Monoclinic InZr5N4 from first principles

This crystal was modelled from ScHf5N4 (C2/m) by replacing Sc by In, then replacing Hf by Zr.

How was it computed?
Structure relaxed by r2SCAN in the program VASP. Relaxed separately: PBEsol (VASP), the machine-learned potential PET-MAD-S 1.6 and BEEF-vdW (VASP).

Computing times, on virtual CPUs of a shared Intel Xeon server
Method | k-points | One run
r2SCAN (VASP) | 10×5×10 | not given
r2SCAN (GPAW) | 10×5×10 | 32 min on 8 CPUs
PBEsol (VASP) | 10×5×10 | not given
BEEF-vdW (VASP) | 10×5×10 | not given
PET-MAD-S 1.6 | n/a | under 1 s on 1 CPU
One run is the wall time to compute the 10-atom cell from scratch, at fixed geometry with those k-points, plus any analysis of its bands, orbitals and charges, which differs between methods.

BEEF-vdW is a GGA with nonlocal correlation for dispersion forces, fitted with surface chemistry in mind. The density of states is a broadened average over interpolated bands, and can be 20% or more from the value at the Fermi level itself.

What does the calculation predict?
Formation energy (eV/atom): r2SCAN gives −1.047, PBEsol gives −1.017, PET-MAD-S 1.6 gives −1.065, BEEF-vdW gives −0.803
Volume per atom (Å³): r2SCAN gives 14.80, PBEsol gives 14.46, PET-MAD-S 1.6 gives 15.06, BEEF-vdW gives 14.97
Bulk modulus (GPa): PET-MAD-S 1.6 gives 154
Density of states within 0.4 eV of E_F (states/eV per atom): r2SCAN gives 0.50, PBEsol gives 0.56, BEEF-vdW gives 0.59

It has no band gap in r2SCAN, and the states at the Fermi level are mainly Zr d.

What is known of its stability?
At 0 K, PET-MAD-S 1.6 finds no imaginary vibration in a supercell of 80 atoms.

Where are the atoms?
The crystal is monoclinic (C2/m). Its primitive cell in extended XYZ format, in Å:
10
Lattice="0 3.2914 0 -1.5972 0 6.4195 6.9958 -1.6457 0.0401" pbc="T T T"
N 2.197 0 0.55
N 3.201 1.646 5.91
N 5.755 0 4.827
N -0.356 1.646 1.632
In 0 0 0
Zr -0.799 0 3.21
Zr 3.511 0 4.37
Zr 1.888 1.646 2.09
Zr 4.448 0 1.017
Zr 0.951 1.646 5.443